Computed properties of MgCd2Sn2Se5 (R3m)

The starting structure is that of CdSe (Fm-3m), with 1/5 of the Cd replaced by Mg and 2/5 of the Cd replaced by Sn in one ordered arrangement.

The geometry is from PBEsol (our DFT code, 420 eV cutoff) under symmetry constraints. Values from the machine-learned potential MACE-MPA-0 follow a separate relaxation.

Computing times, on virtual CPUs of a shared AMD EPYC server
Method | k-points | One run
PBEsol (our DFT code) | 9×9×9 | 1.8 min on 2 CPUs
r2SCAN (VASP) | 9×9×9 | not given
r2SCAN-L (VASP) | 9×9×9 | not given
v2-sregTM (VASP) | 9×9×9 | not given
HSE06 (our DFT code) | 9×9×9 | 2.8 min on 16 CPUs
MACE-MPA-0 | n/a | under 1 s on 1 CPU
One run is the wall time to compute the 10-atom cell from scratch, at fixed geometry with those k-points, plus any analysis of its bands, orbitals and charges, which differs between methods.

The density of states is a broadened average over interpolated bands, and can be 20% or more from the value at the Fermi level itself.

The crystal is trigonal (R3m). Its primitive cell in POSCAR format:
MgCd2Sn2Se5
1.0
-4.0504 0 0
2.0252 -3.5078 0
0 -2.3385 16.568
Mg Se Cd Sn
1 5 2 2
Direct
0.1967 0.3934 0.41
0.7048 0.4096 0.8855
0.1018 0.2035 0.6947
0.5 0 0.5
0.8933 0.7866 0.3201
0.2995 0.5991 0.1014
0.4037 0.8073 0.789
0.8008 0.6016 0.5976
0.0025 0.0051 0.9924
0.5969 0.1939 0.2092

Property | PBEsol | MACE-MPA-0
Formation energy (eV/atom) | −0.607 | −0.601
Volume per atom (Å³) | 23.54 | 24.74
Bulk modulus (GPa) | n/a | 53
Density of states at E_F (states/eV per atom) | 0.06 | n/a
Highest phonon at Γ (cm⁻¹) | 242 | 231

It has no band gap in PBEsol.

At 0 K, PBEsol finds no imaginary vibration at the zone centre.